Hexagonal Ta2MoN3 from first principles

This crystal was modelled from Ta2NbN3 (P-6; itself made from TaN by substitution) by replacing Nb by Mo.

We optimised the atoms and lattice with plane-wave PBE in VASP, keeping the symmetry. For comparison we relaxed it with the machine-learned potential PET-OMat-S.

Computing times, on virtual CPUs of a shared server
Method | k-points | One run
PBE (VASP) | 8×8×12 | 1.9 min on 1 CPU
MS2 (VASP) | 8×8×12 | 6.3 min on 1 CPU
PET-OMat-S | n/a | under 1 s on 1 CPU
One run is the wall time to compute the 6-atom cell from scratch, at fixed geometry with those k-points, plus any analysis of its bands, orbitals and charges, which differs between methods.

The density of states is a broadened average over interpolated bands, and can be 20% or more from the value at the Fermi level itself.

Property | Method and value
Formation energy (eV/atom) | PBE gives −0.810, PET-OMat-S gives −0.845
Volume per atom (Å³) | PBE gives 11.37, PET-OMat-S gives 11.31
Bulk modulus (GPa) | PET-OMat-S gives 306
Density of states at E_F (states/eV per atom) | PBE gives 0.44

It has no band gap in PBE, and the states at the Fermi level are mainly Mo d and Ta d.

At 0 K, PET-OMat-S finds no imaginary vibration in a supercell of 48 atoms.

data_Ta2MoN3
_symmetry_space_group_name_H-M 'P-6'
_symmetry_Int_Tables_number 174
_cell_length_a 5.203
_cell_length_b 5.203
_cell_length_c 2.911
_cell_angle_alpha 90
_cell_angle_beta 90
_cell_angle_gamma 120
loop_
_atom_site_label
_atom_site_fract_x
_atom_site_fract_y
_atom_site_fract_z
N1 0.0017 0.3913 0
Mo1 0.6667 0.3333 0.5
Ta1 0 0 0
Ta2 0.3333 0.6667 0.5